Relaxed structures: SrGeF

Shear strain was applied to SrGeF between [1-100] and [11-20]. The strain is the decrease of the right angle between them, in hundredths of a radian. Indices refer to the conventional cell of the ordered crystal (R-3m). Only the atoms relaxed in the strained cells.

SrGeF (R-3m), relaxed in HSE06 (VASP):
{"group": "R-3m", "cell": {"a": 4.087, "c": 26.171}, "sites": [["F", "6c", 0, 0, 0.1978], ["Ge", "6c", 0, 0, 0.3526], ["Sr", "6c", 0, 0, 0.1016]]}

SrGeF (R-3m), relaxed in PBEsol (GPAW):
{"group": "R-3m", "cell": {"a": 4.067, "c": 25.776}, "sites": [["F", "6c", 0, 0, 0.1981], ["Ge", "6c", 0, 0, 0.3531], ["Sr", "6c", 0, 0, 0.1016]]}

SrGeF (R-3m), relaxed in PBEsol+D3 (SIESTA):
{"group": "R-3m", "cell": {"a": 4.062, "c": 25.685}, "sites": [["F", "6c", 0, 0, 0.198], ["Ge", "6c", 0, 0, 0.3536], ["Sr", "6c", 0, 0, 0.1016]]}

SrGeF (R-3m), +2.25% shear strain between [1-100] and [11-20], relaxed in HSE06 (VASP):
{"group": "P-1", "cell": {"a": 4.047, "b": 4.087, "c": 9.031, "alpha": 77.1, "beta": 77.14, "gamma": 60.97}, "sites": [["F", "2i", 0.198, 0.2024, 0.4066], ["Ge", "2i", 0.3525, 0.3522, 0.9422], ["Sr", "2i", 0.1015, 0.0996, 0.6951]]}

SrGeF (R-3m), +2.25% shear strain between [1-100] and [11-20], relaxed in PBEsol (GPAW):
{"group": "P-1", "cell": {"a": 4.027, "b": 4.067, "c": 8.901, "alpha": 76.97, "beta": 77.01, "gamma": 60.97}, "sites": [["F", "2i", 0.1982, 0.203, 0.4059], ["Ge", "2i", 0.353, 0.3526, 0.9408], ["Sr", "2i", 0.1015, 0.0993, 0.6953]]}

SrGeF (R-3m), +2.25% shear strain between [1-100] and [11-20], relaxed in r2SCAN (VASP):
{"group": "P-1", "cell": {"a": 4.048, "b": 4.088, "c": 8.971, "alpha": 77.0, "beta": 77.05, "gamma": 60.97}, "sites": [["F", "2i", 0.198, 0.2027, 0.4067], ["Ge", "2i", 0.3527, 0.3525, 0.9417], ["Sr", "2i", 0.1015, 0.0997, 0.6952]]}

SrGeF (R-3m), +2.25% shear strain between [1-100] and [11-20], relaxed in PBEsol+D3 (SIESTA):
{"group": "P-1", "cell": {"a": 4.022, "b": 4.062, "c": 8.871, "alpha": 76.94, "beta": 76.98, "gamma": 60.97}, "sites": [["F", "2i", 0.1983, 0.2033, 0.4061], ["Ge", "2i", 0.3534, 0.3532, 0.9392], ["Sr", "2i", 0.1014, 0.0993, 0.6951]]}

SrGeF (R-3m), +4.5% shear strain between [1-100] and [11-20], relaxed in HSE06 (VASP):
{"group": "P-1", "cell": {"a": 4.007, "b": 4.088, "c": 9.026, "alpha": 77.26, "beta": 77.35, "gamma": 61.95}, "sites": [["F", "2i", 0.1986, 0.2069, 0.4067], ["Ge", "2i", 0.3523, 0.352, 0.9422], ["Sr", "2i", 0.1012, 0.0976, 0.6951]]}

SrGeF (R-3m), +4.5% shear strain between [1-100] and [11-20], relaxed in PBEsol (GPAW):
{"group": "P-1", "cell": {"a": 3.988, "b": 4.068, "c": 8.895, "alpha": 77.13, "beta": 77.22, "gamma": 61.95}, "sites": [["F", "2i", 0.1989, 0.2077, 0.406], ["Ge", "2i", 0.3527, 0.3521, 0.9408], ["Sr", "2i", 0.1012, 0.0972, 0.6953]]}

SrGeF (R-3m), +4.5% shear strain between [1-100] and [11-20], relaxed in r2SCAN (VASP):
{"group": "P-1", "cell": {"a": 4.008, "b": 4.089, "c": 8.965, "alpha": 77.17, "beta": 77.26, "gamma": 61.95}, "sites": [["F", "2i", 0.1987, 0.2073, 0.4068], ["Ge", "2i", 0.3524, 0.3524, 0.9417], ["Sr", "2i", 0.1011, 0.0978, 0.6953]]}

SrGeF (R-3m), +4.5% shear strain between [1-100] and [11-20], relaxed in PBEsol+D3 (SIESTA):
{"group": "P-1", "cell": {"a": 3.983, "b": 4.063, "c": 8.865, "alpha": 77.1, "beta": 77.2, "gamma": 61.95}, "sites": [["F", "2i", 0.1991, 0.2085, 0.4061], ["Ge", "2i", 0.353, 0.3527, 0.9391], ["Sr", "2i", 0.1009, 0.0972, 0.6951]]}

SrGeF (R-3m), +6.75% shear strain between [1-100] and [11-20], relaxed in HSE06 (VASP):
{"group": "P-1", "cell": {"a": 3.968, "b": 4.089, "c": 9.02, "alpha": 77.42, "beta": 77.56, "gamma": 62.93}, "sites": [["F", "2i", 0.1998, 0.2112, 0.4069], ["Ge", "2i", 0.3518, 0.3518, 0.9422], ["Sr", "2i", 0.1007, 0.0956, 0.6951]]}

SrGeF (R-3m), +6.75% shear strain between [1-100] and [11-20], relaxed in PBEsol (GPAW):
{"group": "P-1", "cell": {"a": 3.949, "b": 4.069, "c": 8.889, "alpha": 77.29, "beta": 77.44, "gamma": 62.93}, "sites": [["F", "2i", 0.2001, 0.2123, 0.4062], ["Ge", "2i", 0.3523, 0.3517, 0.9408], ["Sr", "2i", 0.1006, 0.0951, 0.6953]]}

SrGeF (R-3m), +6.75% shear strain between [1-100] and [11-20], relaxed in r2SCAN (VASP):
{"group": "P-1", "cell": {"a": 3.969, "b": 4.09, "c": 8.96, "alpha": 77.33, "beta": 77.47, "gamma": 62.93}, "sites": [["F", "2i", 0.1998, 0.2118, 0.407], ["Ge", "2i", 0.3519, 0.3523, 0.9417], ["Sr", "2i", 0.1005, 0.0961, 0.6953]]}

SrGeF (R-3m), +6.75% shear strain between [1-100] and [11-20], relaxed in PBEsol+D3 (SIESTA):
{"group": "P-1", "cell": {"a": 3.944, "b": 4.064, "c": 8.86, "alpha": 77.26, "beta": 77.41, "gamma": 62.93}, "sites": [["F", "2i", 0.2002, 0.2135, 0.4063], ["Ge", "2i", 0.3527, 0.3521, 0.9392], ["Sr", "2i", 0.1003, 0.0951, 0.6951]]}
